Relaxed structures: BaPbTi2O6

Biaxial strain was applied to BaPbTi2O6 in the (001) plane. Positive strain is tensile. Indices refer to the conventional cell of the ordered crystal (Imm2). The atoms and the rest of the lattice relaxed, so that the only stress is the imposed one.

BaPbTi2O6 (Imm2), -0.5% biaxial strain in the (001) plane, relaxed in PBE:
{"group": "Imm2", "cell": {"a": 5.723, "b": 7.829, "c": 5.884}, "sites": [["Ba", "2b", 0, 0.5, 0.9875], ["O", "2a", 0, 0, 0.5294], ["O", "2b", 0, 0.5, 0.5261], ["O", "8e", 0.2456, 0.2564, 0.2745], ["Pb", "2a", 0, 0, 0.9486], ["Ti", "4d", 0, 0.2529, 0.4752]]}

BaPbTi2O6 (Imm2), -1% biaxial strain in the (001) plane, relaxed in PBE:
{"group": "Imm2", "cell": {"a": 5.695, "b": 7.789, "c": 5.903}, "sites": [["Ba", "2b", 0, 0.5, 0.9875], ["O", "2a", 0, 0, 0.5291], ["O", "2b", 0, 0.5, 0.5275], ["O", "8e", 0.2459, 0.2566, 0.2741], ["Pb", "2a", 0, 0, 0.9492], ["Ti", "4d", 0, 0.2528, 0.4752]]}

BaPbTi2O6 (Imm2), -1.5% biaxial strain in the (001) plane, relaxed in PBE:
{"group": "Imm2", "cell": {"a": 5.666, "b": 7.75, "c": 5.924}, "sites": [["Ba", "2b", 0, 0.5, 0.9874], ["O", "2a", 0, 0, 0.5288], ["O", "2b", 0, 0.5, 0.5291], ["O", "8e", 0.2461, 0.257, 0.2738], ["Pb", "2a", 0, 0, 0.9497], ["Ti", "4d", 0, 0.2527, 0.4751]]}

BaPbTi2O6 (Imm2), -1.5% biaxial strain in the (001) plane, other dimensions held, relaxed in PBE:
{"group": "Imm2", "cell": {"a": 5.666, "b": 7.75, "c": 5.866}, "sites": [["Ba", "2b", 0, 0.5, 0.989], ["O", "2a", 0, 0, 0.5281], ["O", "2b", 0, 0.5, 0.5267], ["O", "8e", 0.2466, 0.2563, 0.2724], ["Pb", "2a", 0, 0, 0.9537], ["Ti", "4d", 0, 0.2523, 0.4765]]}
